Trigonal Cs4GaTaCl12 from first principles

Cs4GaTaCl12 was modelled from Cs4GaVCl12 (R-3m; itself made from Cs2TiCl6 by substitution) by replacing V by Ta.

How was it computed?
The geometry is from PBEsol (VASP, 500 eV cutoff) under symmetry constraints. Single-point runs followed with the hybrid HSE03 (VASP) and TPSS (VASP). Values from the machine-learned potential SevenNet-0 follow a separate relaxation.

Computing times, on virtual CPUs of a shared server
Method | k-points | One run
PBEsol (VASP) | 4×4×4 | 3.1 min on 12 CPUs
TPSS (VASP) | 4×4×4 | 10 min on 16 CPUs
HSE03 (VASP) | 2×2×2 | 13 min on 12 CPUs
SevenNet-0 | n/a | under 1 s on 1 CPU
One run is the wall time to compute the 18-atom cell from scratch, at fixed geometry with those k-points, plus any analysis of its bands, orbitals and charges, which differs between methods.

What does the calculation predict?
Property | Method and value
Band gap (eV) | PBEsol gives 1.22, HSE03 gives 2.12, TPSS gives 1.32
Formation energy (eV/atom) | PBEsol gives −1.692, SevenNet-0 gives −1.720
Volume per atom (Å³) | PBEsol gives 30.53, SevenNet-0 gives 35.33
Harmonic-mean hole mass (m_e) | PBEsol gives 2.82

In PBEsol the gap is direct; the valence edge is mainly Cl p; the conduction edge is mainly Ta d.

What is known of its stability?
At 0 K, SevenNet-0 finds a vibration that is very soft or unstable.

Where are the atoms?
The crystal is trigonal, R-3m (No. 166, hexagonal axes), with a = 7.290 Å, c = 35.817 Å. Its sites are Cl 18h (0.0261, 0.5131, 0.1279), 18h (0.3050, 0.1525, 0.0378); Ta 3a (0, 0, 0); Ga 3b (0, 0, 1/2); Cs 6c (0, 0, 0.1339), 6c (0, 0, 0.3858). Ta has 6 Cl at 2.35 Å; Ga has 6 Cl at 2.39 Å.